Computed properties of Sc2Bi4O9 (C2/m)

Sc2Bi4O9 was built from La2Bi4O9 (C2) by replacing La by Sc.

Method
r2SCAN: meta-GGA DFT (VASP), gave the structure
HSE06: hybrid DFT (VASP), at the r2SCAN geometry
PBEsol: plane-wave DFT (VASP), relaxed for itself

Computing times, on virtual CPUs of a shared Intel Xeon server
Method | k-points | One run
r2SCAN (VASP) | 6×4×6 | 2.7 min on 12 CPUs
PBEsol (VASP) | 6×4×6 | 2.2 min on 6 CPUs
revTPSS (VASP) | 6×4×6 | 6.9 min on 6 CPUs
HSE06 (VASP) | 3×2×3 | 6.9 min on 16 CPUs
HSE12s (VASP) | 3×2×3 | 8.2 min on 16 CPUs
One run is the wall time to compute the 15-atom cell from scratch, at fixed geometry with those k-points, plus any analysis of its bands, orbitals and charges, which differs between methods.

An atom moved by 1.2 Å as the cell relaxed, so its bonds may not be those that it was built with. The cell's proportions changed by 54% as it relaxed. A machine-learned potential finds that this structure, once disturbed, distorts and gains at least 28 meV per atom. Spin-orbit coupling is left out of the properties listed below, though the crystal holds Bi.

Properties
Band gap (eV): r2SCAN gives 1.24, HSE06 gives 1.77, PBEsol gives 0.97
Formation energy (eV/atom): r2SCAN gives −2.006, PBEsol gives −1.929
Volume per atom (Å³): r2SCAN gives 16.18, PBEsol gives 15.96
Harmonic-mean electron mass (m_e): r2SCAN gives 1.324, PBEsol gives 1.463

In r2SCAN the gap is indirect; the valence edge is mainly O p and Bi s; the conduction edge is mainly O p and Bi p.

Stability
At 0 K, the machine-learned potential MACE-MPA-0 finds it unstable, with imaginary vibration in a supercell of 60 atoms (down to 31i cm⁻¹).

Structure
data_Sc2Bi4O9
_symmetry_space_group_name_H-M 'C2/m'
_symmetry_Int_Tables_number 12
_cell_length_a 20.039
_cell_length_b 3.408
_cell_length_c 7.332
_cell_angle_alpha 90
_cell_angle_beta 104.22
_cell_angle_gamma 90
loop_
_atom_site_label
_atom_site_fract_x
_atom_site_fract_y
_atom_site_fract_z
O1 0 0.5 0
O2 0.6421 0 0.2262
O3 0.0826 0 0.6842
O4 0.2014 0 0.0174
O5 0.2961 0 0.3478
Sc1 0.7447 0 0.1892
Bi1 0.0894 0 0.0172
Bi2 0.3992 0 0.4869